Relaxed structures: NaMnO2

In NaMnO2, every Na atom was replaced by Li, K or Ag. Each began in the structure of NaMnO2, and the atoms and the lattice relaxed within its symmetry.

NaMnO2 (P2/c), spin-polarized, relaxed in r2SCAN:
{"group": "P2/c", "cell": {"a": 2.849, "b": 6.289, "c": 5.555, "beta": 120.71}, "sites": [["Mn", "2e", 0, 0.3766, 0.25], ["Na", "2e", 0, 0.1224, 0.75], ["O", "2f", 0.5, 0.1736, 0.25], ["O", "2f", 0.5, 0.4162, 0.75]]}

NaMnO2 (P2/c), spin-polarized, relaxed in HISS:
{"group": "P2/c", "cell": {"a": 2.84, "b": 6.298, "c": 5.548, "beta": 120.72}, "sites": [["Mn", "2e", 0, 0.3767, 0.25], ["Na", "2e", 0, 0.1211, 0.75], ["O", "2f", 0.5, 0.1759, 0.25], ["O", "2f", 0.5, 0.4184, 0.75]]}

LiMnO2 (P2/c), spin-polarized, relaxed in PBEsol:
{"group": "P2/c", "cell": {"a": 2.767, "b": 5.683, "c": 5.336, "beta": 121.22}, "sites": [["Li", "2e", 0, 0.119, 0.75], ["Mn", "2e", 0, 0.3667, 0.25], ["O", "2f", 0.5, 0.1423, 0.25], ["O", "2f", 0.5, 0.3975, 0.75]]}

KMnO2 (P2/c), spin-polarized, unstable to distortion according to a learned potential, relaxed in PBEsol:
{"group": "P2/c", "cell": {"a": 2.864, "b": 6.941, "c": 5.907, "beta": 118.53}, "sites": [["K", "2e", 0, 0.1262, 0.75], ["Mn", "2e", 0, 0.3877, 0.25], ["O", "2f", 0.5, 0.2057, 0.25], ["O", "2f", 0.5, 0.4319, 0.75]]}

AgMnO2 (P2/c), held on the lattice of NaMnO2, spin-polarized, relaxed in PBEsol:
{"group": "P2/c", "cell": {"a": 2.827, "b": 6.284, "c": 5.542, "beta": 120.45}, "sites": [["Ag", "2e", 0, 0.0969, 0.75], ["Mn", "2e", 0, 0.3953, 0.25], ["O", "2f", 0.5, 0.2024, 0.25], ["O", "2f", 0.5, 0.4057, 0.75]]}
